Relaxed structures: Ni2GeO4

A uniaxial stress strained Ni2GeO4 along [110]. Positive strain is tensile. The atoms and the rest of the lattice relaxed, so that the only stress is the imposed one.

Ni2GeO4 (Fd-3m), spin-polarized, relaxed in vdW-DF2 (VASP):
{"group": "Fd-3m", "origin": 2, "cell": {"a": 8.484}, "sites": [["Ge", "8a", 0.125, 0.125, 0.125], ["Ni", "16d", 0, 0, 0.5], ["O", "32e", 0.001, 0.001, 0.749]]}

Ni2GeO4 (Fd-3m), -3% uniaxial strain along [110], spin-polarized, relaxed in HSE06 (VASP):
{"group": "Imma", "cell": {"a": 5.644, "b": 5.863, "c": 8.314}, "sites": [["Ge", "4e", 0, 0.25, 0.874], ["Ni", "4b", 0, 0, 0.5], ["Ni", "4c", 0.25, 0.25, 0.25], ["O", "8h", 0, 0.0041, 0.7498], ["O", "8i", 0.25, 0.25, 0.0019]]}

Ni2GeO4 (Fd-3m), -3% uniaxial strain along [110], spin-polarized, relaxed in PBEsol (VASP):
{"group": "Imma", "cell": {"a": 5.624, "b": 5.856, "c": 8.284}, "sites": [["Ge", "4e", 0, 0.25, 0.8736], ["Ni", "4b", 0, 0, 0.5], ["Ni", "4c", 0.25, 0.25, 0.25], ["O", "8h", 0, 0.0005, 0.7474], ["O", "8i", 0.2464, 0.25, 0.4961]]}

Ni2GeO4 (Fd-3m), -3% uniaxial strain along [110], spin-polarized, relaxed in r2SCAN (VASP):
{"group": "Imma", "cell": {"a": 5.643, "b": 5.866, "c": 8.312}, "sites": [["Ge", "4e", 0, 0.25, 0.8738], ["Ni", "4b", 0, 0, 0.5], ["Ni", "4c", 0.25, 0.25, 0.25], ["O", "8h", 0, 0.0027, 0.7488], ["O", "8i", 0.2487, 0.25, 0.4972]]}

Ni2GeO4 (Fd-3m), -3% uniaxial strain along [110], spin-polarized, relaxed in vdW-DF2 (VASP):
{"group": "Imma", "cell": {"a": 5.819, "b": 6.043, "c": 8.578}, "sites": [["Ge", "4e", 0, 0.25, 0.8742], ["Ni", "4b", 0, 0, 0.5], ["Ni", "4c", 0.25, 0.25, 0.25], ["O", "8h", 0, 0.0011, 0.7484], ["O", "8i", 0.2471, 0.25, 0.4968]]}

Ni2GeO4 (Fd-3m), -1.5% uniaxial strain along [110], spin-polarized, relaxed in HSE06 (VASP):
{"group": "Imma", "cell": {"a": 5.731, "b": 5.84, "c": 8.272}, "sites": [["Ge", "4e", 0, 0.25, 0.8745], ["Ni", "4b", 0, 0, 0.5], ["Ni", "4c", 0.25, 0.25, 0.25], ["O", "8h", 0, 0.0025, 0.7501], ["O", "8i", 0.2496, 0.25, 0.0007]]}

Ni2GeO4 (Fd-3m), -1.5% uniaxial strain along [110], spin-polarized, relaxed in PBEsol (VASP):
{"group": "Imma", "cell": {"a": 5.711, "b": 5.826, "c": 8.243}, "sites": [["Ge", "4e", 0, 0.25, 0.8743], ["Ni", "4b", 0, 0, 0.5], ["Ni", "4c", 0.25, 0.25, 0.25], ["O", "8h", 0, 0.0013, 0.2521], ["O", "8i", 0.2466, 0.25, 0.4973]]}

Ni2GeO4 (Fd-3m), -1.5% uniaxial strain along [110], spin-polarized, relaxed in r2SCAN (VASP):
{"group": "Imma", "cell": {"a": 5.73, "b": 5.841, "c": 8.27}, "sites": [["Ge", "4e", 0, 0.25, 0.8744], ["Ni", "4b", 0, 0, 0.5], ["Ni", "4c", 0.25, 0.25, 0.25], ["O", "8h", 0, 0.001, 0.7492], ["O", "8i", 0.249, 0.25, 0.4985]]}

Ni2GeO4 (Fd-3m), -1.5% uniaxial strain along [110], spin-polarized, relaxed in vdW-DF2 (VASP):
{"group": "Imma", "cell": {"a": 5.909, "b": 6.02, "c": 8.532}, "sites": [["Ge", "4e", 0, 0.25, 0.8745], ["Ni", "4b", 0, 0, 0.5], ["Ni", "4c", 0.25, 0.25, 0.25], ["O", "8h", 0, 0.0006, 0.2513], ["O", "8i", 0.2475, 0.25, 0.4979]]}

Ni2GeO4 (Fd-3m), +1.5% uniaxial strain along [110], spin-polarized, relaxed in HSE06 (VASP):
{"group": "Imma", "cell": {"a": 5.797, "b": 5.906, "c": 8.184}, "sites": [["Ge", "4e", 0, 0.25, 0.8745], ["Ni", "4b", 0, 0, 0.5], ["Ni", "4c", 0.25, 0.25, 0.25], ["O", "8h", 0, 0.0015, 0.7516], ["O", "8i", 0.2494, 0.25, 0.5007]]}

Ni2GeO4 (Fd-3m), +1.5% uniaxial strain along [110], spin-polarized, relaxed in PBEsol (VASP):
{"group": "Imma", "cell": {"a": 5.771, "b": 5.885, "c": 8.155}, "sites": [["Ge", "4e", 0, 0.25, 0.8743], ["Ni", "4b", 0, 0, 0.5], ["Ni", "4c", 0.25, 0.25, 0.25], ["O", "8h", 0, 0.0028, 0.2504], ["O", "8i", 0.2451, 0.25, 0.499]]}

Ni2GeO4 (Fd-3m), +1.5% uniaxial strain along [110], spin-polarized, relaxed in r2SCAN (VASP):
{"group": "Imma", "cell": {"a": 5.795, "b": 5.904, "c": 8.181}, "sites": [["Ge", "4e", 0, 0.25, 0.8743], ["Ni", "4b", 0, 0, 0.5], ["Ni", "4c", 0.25, 0.25, 0.25], ["O", "8h", 0, 0.0003, 0.2492], ["O", "8i", 0.2477, 0.25, 0.5001]]}

Ni2GeO4 (Fd-3m), +1.5% uniaxial strain along [110], spin-polarized, relaxed in vdW-DF2 (VASP):
{"group": "Imma", "cell": {"a": 5.98, "b": 6.089, "c": 8.435}, "sites": [["Ge", "4e", 0, 0.25, 0.8745], ["Ni", "4b", 0, 0, 0.5], ["Ni", "4c", 0.25, 0.25, 0.25], ["O", "8h", 0, 0.0016, 0.2501], ["O", "8i", 0.2464, 0.25, 0.4992]]}

Ni2GeO4 (Fd-3m), +3% uniaxial strain along [110], spin-polarized, relaxed in HSE06 (VASP):
{"group": "Imma", "cell": {"a": 5.779, "b": 5.993, "c": 8.138}, "sites": [["Ge", "4e", 0, 0.25, 0.874], ["Ni", "4b", 0, 0, 0.5], ["Ni", "4c", 0.25, 0.25, 0.25], ["O", "8h", 0, 0.0021, 0.7527], ["O", "8i", 0.2479, 0.25, 0.5011]]}

Ni2GeO4 (Fd-3m), +3% uniaxial strain along [110], spin-polarized, relaxed in PBEsol (VASP):
{"group": "Imma", "cell": {"a": 5.746, "b": 5.972, "c": 8.109}, "sites": [["Ge", "4e", 0, 0.25, 0.8735], ["Ni", "4b", 0, 0, 0.5], ["Ni", "4c", 0.25, 0.25, 0.25], ["O", "8h", 0, 0.0024, 0.2493], ["O", "8i", 0.2434, 0.25, 0.4995]]}

Ni2GeO4 (Fd-3m), +3% uniaxial strain along [110], spin-polarized, relaxed in r2SCAN (VASP):
{"group": "Imma", "cell": {"a": 5.775, "b": 5.992, "c": 8.135}, "sites": [["Ge", "4e", 0, 0.25, 0.8738], ["Ni", "4b", 0, 0, 0.5], ["Ni", "4c", 0.25, 0.25, 0.25], ["O", "8h", 0, 0.0002, 0.752], ["O", "8i", 0.2461, 0.25, 0.5005]]}

Ni2GeO4 (Fd-3m), +3% uniaxial strain along [110], spin-polarized, relaxed in vdW-DF2 (VASP):
{"group": "Imma", "cell": {"a": 5.963, "b": 6.179, "c": 8.385}, "sites": [["Ge", "4e", 0, 0.25, 0.874], ["Ni", "4b", 0, 0, 0.5], ["Ni", "4c", 0.25, 0.25, 0.25], ["O", "8h", 0, 0.001, 0.2491], ["O", "8i", 0.245, 0.25, 0.4995]]}

Ni2GeO4 (Fd-3m), +3% uniaxial strain along [110], other dimensions held, spin-polarized, relaxed in HSE06 (VASP):
{"group": "Imma", "cell": {"a": 5.818, "b": 5.993, "c": 8.228}, "sites": [["Ge", "4e", 0, 0.25, 0.8742], ["Ni", "4b", 0, 0, 0.5], ["Ni", "4c", 0.25, 0.25, 0.25], ["O", "8h", 0, 0.0026, 0.7522], ["O", "8i", 0.2492, 0.25, 0.5008]]}

Ni2GeO4 (Fd-3m), +3% uniaxial strain along [110], other dimensions held, spin-polarized, relaxed in PBEsol (VASP):
{"group": "Imma", "cell": {"a": 5.798, "b": 5.972, "c": 8.2}, "sites": [["Ge", "4e", 0, 0.25, 0.874], ["Ni", "4b", 0, 0, 0.5], ["Ni", "4c", 0.25, 0.25, 0.25], ["O", "8h", 0, 0.0019, 0.2499], ["O", "8i", 0.2449, 0.25, 0.4991]]}

Ni2GeO4 (Fd-3m), +3% uniaxial strain along [110], other dimensions held, spin-polarized, relaxed in r2SCAN (VASP):
{"group": "Imma", "cell": {"a": 5.817, "b": 5.992, "c": 8.227}, "sites": [["Ge", "4e", 0, 0.25, 0.8743], ["Ni", "4b", 0, 0, 0.5], ["Ni", "4c", 0.25, 0.25, 0.25], ["O", "8h", 0, 0.0008, 0.7515], ["O", "8i", 0.2474, 0.25, 0.5001]]}

Ni2GeO4 (Fd-3m), +3% uniaxial strain along [110], other dimensions held, spin-polarized, relaxed in vdW-DF2 (VASP):
{"group": "Imma", "cell": {"a": 5.999, "b": 6.179, "c": 8.484}, "sites": [["Ge", "4e", 0, 0.25, 0.8743], ["Ni", "4b", 0, 0, 0.5], ["Ni", "4c", 0.25, 0.25, 0.25], ["O", "8h", 0, 0.0006, 0.2497], ["O", "8i", 0.2461, 0.25, 0.4991]]}
